Relaxed structures: SnSe

The amount of Co in SnSe was varied, by putting it in place of one Sn atom in cells of 54, 32 and 16 atoms. In each cell the atoms and the lattice relaxed.

SnSe (Fm-3m), relaxed in PBEsol+U (VASP):
{"group": "Fm-3m", "cell": {"a": 5.942}, "sites": [["Se", "4b", 0, 0, 0.5], ["Sn", "4a", 0, 0, 0]]}

SnSe (Fm-3m), relaxed in HSE12 (our DFT code):
{"group": "Fm-3m", "cell": {"a": 5.989}, "sites": [["Se", "4b", 0, 0, 0.5], ["Sn", "4a", 0, 0, 0]]}

Co substituting for Sn in SnSe (Fm-3m), 3.7% Co, spin-polarized, relaxed in PBEsol (our DFT code):
{"group": "Imm2", "cell": {"a": 12.504, "b": 17.703, "c": 12.532}, "sites": [["Co", "2b", 0, 0.5, 0.0003], ["Se", "2a", 0, 0, 0.0002], ["Se", "2a", 0, 0, 0.3335], ["Se", "2a", 0, 0, 0.6671], ["Se", "4c", 0.1489, 0.5, 0.1485], ["Se", "4c", 0.1492, 0.5, 0.8516], ["Se", "4c", 0.1663, 0.5, 0.5003], ["Se", "4d", 0, 0.3337, 0.6674], ["Se", "4d", 0, 0.3337, 0.333], ["Se", "4d", 0, 0.3512, 0.0002], ["Se", "8e", 0.1668, 0.1667, 0.8336], ["Se", "8e", 0.1668, 0.1667, 0.167], ["Se", "8e", 0.1674, 0.1664, 0.5002], ["Sn", "2b", 0, 0.5, 0.3287], ["Sn", "2b", 0, 0.5, 0.6716], ["Sn", "4c", 0.1692, 0, 0.831], ["Sn", "4c", 0.1697, 0, 0.17], ["Sn", "4c", 0.1714, 0, 0.5003], ["Sn", "4d", 0, 0.1665, 0.3331], ["Sn", "4d", 0, 0.1665, 0.6674], ["Sn", "4d", 0, 0.1695, 0.0003], ["Sn", "8e", 0.1643, 0.3357, 0.8359], ["Sn", "8e", 0.1643, 0.3358, 0.1646], ["Sn", "8e", 0.167, 0.3336, 0.5003]]}

Co substituting for Sn in SnSe (Fm-3m), 6.25% Co, spin-polarized, relaxed in PBEsol (our DFT code):
{"group": "R3m", "cell": {"a": 16.693, "c": 10.227}, "sites": [["Co", "3a", 0, 0, 0.9811], ["Se", "3a", 0, 0, 0.5009], ["Se", "9b", 0.0002, 0.5001, 0.5005], ["Se", "9b", 0.079, 0.1581, 0.1583], ["Se", "9b", 0.1463, 0.0732, 0.8546], ["Se", "18c", 0.0837, 0.4163, 0.1666], ["Sn", "9b", 0.0073, 0.5036, 0.9878], ["Sn", "9b", 0.0824, 0.1649, 0.6683], ["Sn", "9b", 0.166, 0.083, 0.3298], ["Sn", "18c", 0.0864, 0.4184, 0.6619]]}

Co substituting for Sn in SnSe (Fm-3m), 6.25% Co, spin-polarized, relaxed in r2SCAN (our DFT code) (doubtful: this method may have relaxed the cell to another structure than the given one):
{"group": "R3m", "cell": {"a": 16.838, "c": 10.836}, "sites": [["Co", "3a", 0, 0, 0.9272], ["Se", "3a", 0, 0, 0.5156], ["Se", "9b", 0.0006, 0.5003, 0.5173], ["Se", "9b", 0.0832, 0.1663, 0.1774], ["Se", "9b", 0.1557, 0.0778, 0.8544], ["Se", "18c", 0.0005, 0.2516, 0.5103], ["Sn", "9b", 0.0036, 0.5018, 0.9813], ["Sn", "9b", 0.0835, 0.167, 0.6526], ["Sn", "9b", 0.1674, 0.0837, 0.3213], ["Sn", "18c", 0.0009, 0.2484, 0.9888]]}

Co substituting for Sn in SnSe (Fm-3m), 6.25% Co, spin-polarized, relaxed in HSE12 (our DFT code) (doubtful: this method may have relaxed the cell to another structure than the given one):
{"group": "R3m", "cell": {"a": 16.775, "c": 10.951}, "sites": [["Co", "3a", 0, 0, 0.9324], ["Se", "3a", 0, 0, 0.5218], ["Se", "9b", 0.0004, 0.5002, 0.5226], ["Se", "9b", 0.0831, 0.1662, 0.1748], ["Se", "9b", 0.1574, 0.0787, 0.8524], ["Se", "18c", 0.0829, 0.4153, 0.1764], ["Sn", "9b", 0.0036, 0.5018, 0.977], ["Sn", "9b", 0.0834, 0.1668, 0.6525], ["Sn", "9b", 0.1673, 0.0836, 0.3195], ["Sn", "18c", 0.001, 0.2491, 0.9877]]}

Co substituting for Sn in SnSe (Fm-3m), 12.5% Co, spin-polarized, relaxed in PBEsol (our DFT code):
{"group": "R3m", "cell": {"a": 8.242, "c": 20.357}, "sites": [["Co", "3a", 0, 0, 0.9887], ["Se", "3a", 0, 0, 0.251], ["Se", "3a", 0, 0, 0.7512], ["Se", "9b", 0.0117, 0.5058, 0.7475], ["Se", "9b", 0.1852, 0.3703, 0.5934], ["Sn", "3a", 0, 0, 0.4908], ["Sn", "9b", 0.0005, 0.5002, 0.5004], ["Sn", "9b", 0.1686, 0.3372, 0.3316]]}
